Relaxed structures: CdZrO3

In CdZrO3, every Zr atom was replaced by Ti or Hf. Each began in the structure of CdZrO3, and the atoms and the lattice relaxed within its symmetry.

CdZrO3 (Pm-3m), unstable to distortion according to a learned potential, relaxed in PBEsol (Quantum ESPRESSO):
{"group": "Pm-3m", "cell": {"a": 4.09}, "sites": [["Cd", "1a", 0, 0, 0], ["O", "3c", 0, 0.5, 0.5], ["Zr", "1b", 0.5, 0.5, 0.5]]}

CdHfO3 (Pm-3m), unstable to distortion according to a learned potential, relaxed in r2SCAN (VASP) (doubtful):
{"group": "Pm-3m", "cell": {"a": 4.059}, "sites": [["Cd", "1a", 0, 0, 0], ["Hf", "1b", 0.5, 0.5, 0.5], ["O", "3c", 0, 0.5, 0.5]]}

CdHfO3 (Pm-3m), unstable to distortion according to a learned potential, relaxed in PBEsol (Quantum ESPRESSO):
{"group": "Pm-3m", "cell": {"a": 4.06}, "sites": [["Cd", "1a", 0, 0, 0], ["Hf", "1b", 0.5, 0.5, 0.5], ["O", "3c", 0, 0.5, 0.5]]}

CdTiO3 (Pm-3m), held on the lattice of CdZrO3, relaxed in r2SCAN (VASP):
{"group": "Pm-3m", "cell": {"a": 4.104}, "sites": [["Cd", "1a", 0, 0, 0], ["O", "3c", 0, 0.5, 0.5], ["Ti", "1b", 0.5, 0.5, 0.5]]}

CdTiO3 (Pm-3m), held on the lattice of CdZrO3, relaxed in PBEsol (Quantum ESPRESSO):
{"group": "Pm-3m", "cell": {"a": 4.09}, "sites": [["Cd", "1a", 0, 0, 0], ["O", "3c", 0, 0.5, 0.5], ["Ti", "1b", 0.5, 0.5, 0.5]]}
